Crystal record: Ti4ZnCd (Cmmm)

Ti4ZnCd was derived from Ti2Cd (I4/mmm) by replacing 50% of the Cd by Zn in an ordered pattern.

How was it computed?
We optimised the atoms and lattice with plane-wave PBE in VASP, keeping the symmetry. For comparison we relaxed it with the machine-learned potential PET-MAD-S 1.6.

Computing times, on virtual CPUs of a shared server
Method | k-points | One run
PBE (VASP) | 9×9×9 | not given
r2SCAN (GPAW) | 9×9×9 | 5.7 min on 6 CPUs
PET-MAD-S 1.6 | n/a | under 1 s on 1 CPU
One run is the wall time to compute the 6-atom cell from scratch, at fixed geometry with those k-points, plus any analysis of its bands, orbitals and charges, which differs between methods.

The plasma energy is the unscreened one, from the bands' slopes on the Fermi surface, which was sampled on a fine grid of its own, and not on the k-mesh. It is not the plasmon's energy, which is shifted by transitions between bands. Among metals that have been measured, Drude fits to optical data mostly come within 10% of such values for simple and noble metals. They are up to about 40% lower for transition metals and their compounds, and lower still for strongly correlated ones. The mean over directions is a root mean square. The product ρλ of resistivity and mean free path follows from the Fermi surface alone, which was sampled on a fine grid of its own, and not on the k-mesh. It assumes one mean free path λ for all electrons, and gives neither ρ nor λ by itself. The smaller it is, the less resistivity a thin film's or wire's surfaces add. As a guide to real films it is rough: among metals that have been measured, fits to resistivity against thickness match it for some, and are larger for most, at times tenfold. The mean over directions is a harmonic one.

Where are the atoms?
data_Ti4ZnCd
_symmetry_space_group_name_H-M 'Cmmm'
_symmetry_Int_Tables_number 65
_cell_length_a 3.988
_cell_length_b 13.094
_cell_length_c 3.984
_cell_angle_alpha 90
_cell_angle_beta 90
_cell_angle_gamma 90
loop_
_atom_site_label
_atom_site_fract_x
_atom_site_fract_y
_atom_site_fract_z
Ti1 0 0.1739 0.5
Ti2 0 0.3265 0
Zn1 0 0 0
Cd1 0 0.5 0.5

What does the calculation predict?
Property | Method and value
Formation energy (eV/atom) | PBE gives −0.099, PET-MAD-S 1.6 gives −0.115
Volume per atom (Å³) | PBE gives 17.34, PET-MAD-S 1.6 gives 17.16
Drude plasma energy (mean over directions), in eV | PBE gives 3.53
Resistivity times mean free path, ρλ (mean over directions), in 10⁻¹⁶ Ω m² | PBE gives 14.0

It has no band gap in PBE, and the states at the Fermi level are mainly Ti d.

What is known of its stability?
At 0 K, PET-MAD-S 1.6 finds no imaginary vibration in a supercell of 48 atoms. Its PBE energy of mixing from Ti2Cd and Ti2Zn in the I4/mmm structure is +14 meV/atom.